Computed properties of HfZrCSb (P63mc)

The starting structure is a calculated one from the Open Quantum Materials Database.

How was it computed?
The geometry is from r2SCAN (our DFT code, 500 eV cutoff) under symmetry constraints. Values from the hybrid HSE06 (our DFT code) follow a separate relaxation.

Computing times, on virtual CPUs of a shared AMD EPYC server
Method | k-points | One run
r2SCAN (our DFT code) | 12×12×3 | 68 s on 1 CPU
r2SCAN+rVV10 (VASP) | 12×12×3 | not given
HSE06 (our DFT code) | 10×10×3 | 49 s on 6 CPUs
HISS+SOC (our DFT code) | 10×10×3 | 3.5 min on 16 CPUs
One run is the wall time to compute the 8-atom cell from scratch, at fixed geometry with those k-points, plus any analysis of its bands, orbitals and charges, which differs between methods.

The formation energy's elemental references include diamond-cubic C. The resistivity is only the part that phonons cause in a perfect, ordered crystal, by the Boltzmann equation with harmonic phonons and no thermal expansion. In tests, half of 74 compounds measured 1.1 to 2 times r2SCAN's value, or 1.2 to 2.1 times PBEsol's, in part from their defects. A quarter measured more, carbides often several times as much, and a few about a third less than was computed. Spin-orbit coupling is left out, and can matter with Hf: in tests with Ta, W, Re, Ir and Pt, leaving it out put the resistivity 4 to 36% low. The mean over directions is the inverse of the mean conductivity, and is near a polycrystal's value. HSE06 tends to make a metal's bands too wide and its moments too large, so a GGA is often nearer to measurement.

Where are the atoms?
The crystal is hexagonal (P63mc). Its primitive cell in POSCAR format:
HfZrCSb
1.0
3.4417 0 0
-1.7209 2.9806 0
0 0 13.7941
C Zr Sb Hf
2 2 2 2
Direct
0 0 0.4168
0 0 0.9168
0.3333 0.6667 0.3259
0.6667 0.3333 0.8259
0.3333 0.6667 0.6621
0.6667 0.3333 0.1621
0.3333 0.6667 0.0009
0.6667 0.3333 0.5009

What is known of its stability?
At 0 K, r2SCAN finds no imaginary vibration in a supercell of 256 atoms.

What does the calculation predict?
Property | r2SCAN | HSE06
Formation energy (eV/atom) | −0.899 | −0.900
Volume per atom (Å³) | 17.69 | 17.52
Resistivity from phonons at 300 K (mean over directions), in μΩ cm | 25.3 | n/a

It has no band gap in r2SCAN, and the states at the Fermi level are mainly Zr d, Sb p and Hf d. It has none in HSE06 or HISS+SOC either.